Crystal record: CoMoIrRh (Pmmm)

This crystal was derived from WMoIrRh (Pmmm) by replacing W by Co.

How was it computed?
We optimised the atoms and lattice with plane-wave r2SCAN in our DFT code, keeping the symmetry. For comparison we relaxed it with the hybrid HSE06 (our DFT code), PBEsol (our DFT code) and the machine-learned potential PET-OMat-S.

Computing times, on virtual CPUs of a shared AMD EPYC server
Method | k-points | One run
r2SCAN (our DFT code) | 9×9×9 | 38 s on 1 CPU
PBEsol (our DFT code) | 9×9×9 | 27 s on 1 CPU
OFR2 (VASP) | 9×9×9 | not given
r2SCAN (our DFT code, second run) | 9×9×9 | 22 s on 1 CPU
HSE06 (our DFT code) | 7×7×7 | 76 s on 2 CPUs
PET-OMat-S | n/a | under 1 s on 1 CPU
One run is the wall time to compute the 4-atom cell from scratch, at fixed geometry with those k-points, plus any analysis of its bands, orbitals and charges, which differs between methods.

The properties listed below are for a state with no moment on Co. The Fermi velocity is from interpolated bands, which at times puts it 10 to 20% too low. HSE06 tends to make a metal's bands too wide and its moments too large, so a GGA is often nearer to measurement. The density of states is a broadened average over interpolated bands, and can be 20% or more from the value at the Fermi level itself.

Where are the atoms?
The crystal is orthorhombic (Pmmm). Its primitive cell in extended XYZ format, in Å:
4
Lattice="3.794 0 0 0 3.7229 0 0 0 3.7761" pbc="T T T"
Mo 1.897 0 1.888
Rh 0 1.861 1.888
Co 0 0 0
Ir 1.897 1.861 0

What does the calculation predict?
Property | r2SCAN | HSE06 | PBEsol | PET-OMat-S
Formation energy (eV/atom) | −0.074 | 0.053 | −0.154 | −0.146
Volume per atom (Å³) | 13.33 | 13.11 | 13.16 | 13.60
Bulk modulus (GPa) | 310 | 326 | 318 | 255
Density of states at E_F (states/eV per atom) | 0.96 | 0.71 | 1.01 | n/a
Shear modulus (GPa) | 167 | 169 | 175 | 143
Debye temperature from elasticity (K) | 482 | 485 | 492 | 448
Highest phonon at Γ (cm⁻¹) | n/a | 221 | 209 | 198
Mean Fermi velocity (10⁵ m/s) | 3.3 | 4.0 | 3.2 | n/a

It has no band gap in r2SCAN, and the states at the Fermi level are mainly Co d and Mo d. It has none in HSE06 either.

What is known of its stability?
At 0 K, PBEsol finds no imaginary vibration at the zone centre.